Relaxed structures: Ga2Se2Te

In Ga2Se2Te, one Te atom in 8 was replaced by Cl or Sn. All runs used one cell of 40 atoms, in which the atoms and the lattice relaxed.

Cl substituting for Te in Ga2Se2Te (I41md), 1 in 8, relaxed in r2SCAN:
{"group": "Fmm2", "cell": {"a": 14.668, "b": 14.83, "c": 21.618}, "sites": [["Cl", "4a", 0, 0, 0.3314], ["Ga", "8c", 0, 0.1343, 0.8733], ["Ga", "8c", 0, 0.1483, 0.376], ["Ga", "8d", 0.1119, 0, 0.4992], ["Ga", "8d", 0.1125, 0, 0.9986], ["Ga", "16e", 0.138, 0.247, 0.7494], ["Ga", "16e", 0.249, 0.1123, 0.124], ["Se", "8c", 0, 0.1226, 0.9851], ["Se", "8c", 0, 0.1239, 0.4879], ["Se", "8d", 0.1256, 0, 0.1102], ["Se", "8d", 0.1274, 0, 0.6112], ["Se", "16e", 0.1269, 0.243, 0.8613], ["Se", "16e", 0.2466, 0.1267, 0.2358], ["Te", "4a", 0, 0, 0.7987], ["Te", "8b", 0.25, 0.25, 0.0514], ["Te", "8c", 0, 0.245, 0.6763], ["Te", "8d", 0.2496, 0, 0.4254]]}

Cl substituting for Te in Ga2Se2Te (I41md), 1 in 8, relaxed in PBEsol:
{"group": "Fmm2", "cell": {"a": 14.51, "b": 14.665, "c": 21.389}, "sites": [["Cl", "4a", 0, 0, 0.3317], ["Ga", "8c", 0, 0.1337, 0.8728], ["Ga", "8c", 0, 0.149, 0.3769], ["Ga", "8d", 0.1122, 0, 0.4993], ["Ga", "8d", 0.1126, 0, 0.9983], ["Ga", "16e", 0.1379, 0.2465, 0.7492], ["Ga", "16e", 0.2488, 0.1125, 0.1237], ["Se", "8c", 0, 0.1247, 0.9857], ["Se", "8c", 0, 0.1262, 0.4899], ["Se", "8d", 0.1234, 0, 0.1109], ["Se", "8d", 0.1254, 0, 0.6124], ["Se", "16e", 0.1292, 0.2429, 0.8624], ["Se", "16e", 0.2459, 0.1246, 0.2367], ["Te", "4a", 0, 0, 0.7958], ["Te", "8b", 0.25, 0.25, 0.0491], ["Te", "8c", 0, 0.24, 0.6743], ["Te", "8d", 0.2497, 0, 0.4232]]}

Sn substituting for Te in Ga2Se2Te (I41md), 1 in 8, relaxed in r2SCAN:
{"group": "Fmm2", "cell": {"a": 14.601, "b": 14.744, "c": 21.646}, "sites": [["Ga", "8c", 0, 0.134, 0.3714], ["Ga", "8c", 0, 0.1374, 0.8756], ["Ga", "8d", 0.1104, 0, 0.5007], ["Ga", "8d", 0.1121, 0, 0.9993], ["Ga", "16e", 0.1372, 0.2449, 0.7521], ["Ga", "16e", 0.2488, 0.1122, 0.1254], ["Se", "8c", 0, 0.1239, 0.9872], ["Se", "8c", 0, 0.1246, 0.4863], ["Se", "8d", 0.1249, 0, 0.1109], ["Se", "8d", 0.1268, 0, 0.6128], ["Se", "16e", 0.1248, 0.2478, 0.863], ["Se", "16e", 0.244, 0.1261, 0.2373], ["Sn", "4a", 0, 0, 0.2844], ["Te", "4a", 0, 0, 0.8025], ["Te", "8b", 0.25, 0.25, 0.0528], ["Te", "8c", 0, 0.2403, 0.6778], ["Te", "8d", 0.2486, 0, 0.4269]]}

Sn substituting for Te in Ga2Se2Te (I41md), 1 in 8, relaxed in PBEsol:
{"group": "Fmm2", "cell": {"a": 14.418, "b": 14.557, "c": 21.37}, "sites": [["Ga", "8c", 0, 0.1318, 0.3695], ["Ga", "8c", 0, 0.1376, 0.876], ["Ga", "8d", 0.1108, 0, 0.5002], ["Ga", "8d", 0.112, 0, 0.9995], ["Ga", "16e", 0.137, 0.2441, 0.7526], ["Ga", "16e", 0.2487, 0.1123, 0.1256], ["Se", "8c", 0, 0.1265, 0.9889], ["Se", "8c", 0, 0.1266, 0.486], ["Se", "8d", 0.1224, 0, 0.1125], ["Se", "8d", 0.1245, 0, 0.6138], ["Se", "16e", 0.1269, 0.2485, 0.8646], ["Se", "16e", 0.2427, 0.1236, 0.2388], ["Sn", "4a", 0, 0, 0.2784], ["Te", "4a", 0, 0, 0.8007], ["Te", "8b", 0.25, 0.25, 0.0509], ["Te", "8c", 0, 0.2379, 0.6761], ["Te", "8d", 0.2494, 0, 0.4245]]}
